Mo2GeSi3 (Aem2)

Mo2GeSi3 was built from W2GeSi3 (Aem2; itself made from WSi2 by substitution) by replacing W by Mo.

The geometry is from r2SCAN (VASP, 500 eV cutoff) under symmetry constraints. Values from LDA (GPAW), the machine-learned potential PET-OMAD-S and PBEsol (VASP) follow a separate relaxation.

Computing times, on virtual CPUs of a shared server
Method | k-points | One run
r2SCAN (VASP) | 4×8×8 | not given
r2SCAN (GPAW) | 4×8×8 | 4.1 min on 8 CPUs
LDA (GPAW) | 4×8×8 | 2.2 min on 8 CPUs
PBEsol (VASP) | 4×8×8 | not given
SCAN (VASP) | 4×8×8 | not given
PET-OMAD-S | n/a | under 1 s on 1 CPU
One run is the wall time to compute the 12-atom cell from scratch, at fixed geometry with those k-points, plus any analysis of its bands, orbitals and charges, which differs between methods.

The density of states is a broadened average over interpolated bands, and can be 20% or more from the value at the Fermi level itself.

The crystal is orthorhombic (Aem2). Its primitive cell in POSCAR format:
Mo2GeSi3
1.0
9.1499 0 0
0 2.2872 3.9552
0 -2.2872 3.9552
Si Ge Mo
6 2 4
Direct
0.6292 0.8377 0.3377
0.8751 0.663 0.163
0.8786 0.3362 0.8362
0.1249 0.163 0.663
0.1214 0.8362 0.3362
0.3708 0.3377 0.8377
0.6248 0.166 0.666
0.3752 0.666 0.166
0.6273 0.499 0.999
0.8771 0.9982 0.4982
0.1229 0.4982 0.9982
0.3727 0.999 0.499

At 0 K, PET-OMAD-S finds no imaginary vibration in a supercell of 48 atoms.

Property | r2SCAN | LDA | PET-OMAD-S | PBEsol
Formation energy (eV/atom) | −0.353 | −0.479 | −0.495 | −0.493
Volume per atom (Å³) | 13.80 | 13.45 | 13.65 | 13.69
Bulk modulus (GPa) | n/a | n/a | 194 | n/a
Density of states within 0.4 eV of E_F (states/eV per atom) | 0.10 | 0.14 | n/a | 0.14

It has no band gap in r2SCAN, and the states at the Fermi level are mainly Mo d.